La2PdCuAl4 (Amm2)

This crystal was built from Y2PdCuAl4 (Amm2) by replacing Y by La.

r2SCAN: meta-GGA DFT, gave the structure
HSE06: hybrid DFT, relaxed for itself
PBEsol: plane-wave DFT, relaxed for itself

Computing times, on virtual CPUs of a shared AMD EPYC server
Method | k-points | One run
r2SCAN | 5×9×9 | 1.8 min on 1 CPU
PBEsol | 5×9×9 | 76 s on 1 CPU
r2SCAN+SOC | 5×9×9 | 2 min on 2 CPUs
HSE06 | 4×7×7 | 1.7 min on 4 CPUs
One run is the wall time to compute the 8-atom cell from scratch, at fixed geometry with those k-points, plus any analysis of its bands, orbitals and charges, which differs between methods.

The resistivity is only the part that phonons cause in a perfect, ordered crystal, by the Boltzmann equation with harmonic phonons and no thermal expansion. In tests, half of 74 compounds measured 1.1 to 2 times r2SCAN's value, or 1.2 to 2.1 times PBEsol's, in part from their defects. A quarter measured more, carbides often several times as much, and a few about a third less than was computed. The mean over directions is the inverse of the mean conductivity, and is near a polycrystal's value. HSE06 tends to make a metal's bands too wide and its moments too large, so a GGA is often nearer to measurement.

The crystal is orthorhombic (Amm2). Its primitive cell in POSCAR format:
La2PdCuAl4
1.0
7.0373 0 0
0 2.0916 5.719
0 -2.0916 5.719
Al Cu La Pd
4 1 2 1
Direct
0.1954 0.7454 0.7454
0.8046 0.7454 0.7454
0.311 0.4027 0.4027
0.689 0.4027 0.4027
0.5 0.8538 0.8538
0 0.0197 0.0197
0.5 0.127 0.127
0 0.2914 0.2914

Property | Method and value
Formation energy (eV/atom) | r2SCAN gives −0.627, HSE06 gives −0.674, PBEsol gives −0.575
Volume per atom (Å³) | r2SCAN gives 21.05, HSE06 gives 21.04, PBEsol gives 20.38
Resistivity from phonons at 300 K (mean over directions), in μΩ cm | r2SCAN gives 32.0, PBEsol gives 36.6
Bulk modulus (GPa) | PBEsol gives 80

It has no band gap in r2SCAN, and the states at the Fermi level are mainly La d and Al p. It has none in HSE06 either.

At 0 K, r2SCAN finds no imaginary vibration in a supercell of 144 atoms.